Computed properties of Rb3K3Ag2O2 (P-4m2)

This crystal was built from Rb3K3Au2O2 (P-4m2; itself made from K3AuO by substitution) by replacing Au by Ag.

How was it computed?
Structure relaxed by PBE in the program VASP. Also run on that structure: the hybrid PBE0@PBE (GPAW) and r2SCAN (Quantum ESPRESSO). Relaxed separately: the machine-learned potential SevenNet-0.

Computing times, on virtual CPUs of a shared server
Method | k-points | One run
PBE (VASP) | 5×5×3 | not given
r2SCAN (Quantum ESPRESSO) | 5×5×3 | 4.2 min on 12 CPUs
PBE0@PBE (GPAW) | 3×3×2 | not given
SevenNet-0 | n/a | under 1 s on 1 CPU
One run is the wall time to compute the 10-atom cell from scratch, at fixed geometry with those k-points, plus any analysis of its bands, orbitals and charges, which differs between methods.

Where are the atoms?
{"space_group": "P-4m2 (No. 115)", "abc_angstrom": [5.544, 5.544, 11.056], "angles": [90, 90, 90], "sites": [["O", "2f", 0.5, 0.5, 0.2578], ["K", "2g", 0, 0.5, 0.2575], ["K", "1c", 0.5, 0.5, 0.5], ["Rb", "1b", 0.5, 0.5, 0], ["Rb", "2g", 0.5, 0, 0.2542], ["Ag", "1a", 0, 0, 0], ["Ag", "1d", 0, 0, 0.5]]}

What does the calculation predict?
Property | Method and value
Band gap (eV) | PBE gives 0.21, PBE0@PBE gives 2.21, r2SCAN gives 0.40
Formation energy (eV/atom) | PBE gives −0.567, SevenNet-0 gives −0.582
Volume per atom (Å³) | PBE gives 33.98, SevenNet-0 gives 33.22
Bulk modulus (GPa) | PBE gives 15, SevenNet-0 gives 19
Shear modulus (GPa) | PBE gives 10, SevenNet-0 gives 11
Highest TO phonon at Γ (cm⁻¹) | PBE gives 260, SevenNet-0 gives 255

The PBE gap is so narrow that the bands may be crossed or inverted.

What is known of its stability?
At 0 K, PBE finds no imaginary vibration at the zone centre.